Relaxed structures: SrCdSbF

In SrCdSbF, every Sb atom was replaced by As or Bi. Each began in the structure of SrCdSbF, and the atoms and the lattice relaxed within its symmetry.

SrCdBiF (P4/nmm), held on the lattice of SrCdSbF, relaxed in PBEsol (GPAW):
{"group": "P4/nmm", "origin": 2, "cell": {"a": 4.422, "c": 9.364}, "sites": [["Bi", "2c", 0.25, 0.25, 0.2071], ["Cd", "2a", 0.25, 0.75, 0], ["F", "2b", 0.25, 0.75, 0.5], ["Sr", "2c", 0.25, 0.25, 0.6297]]}
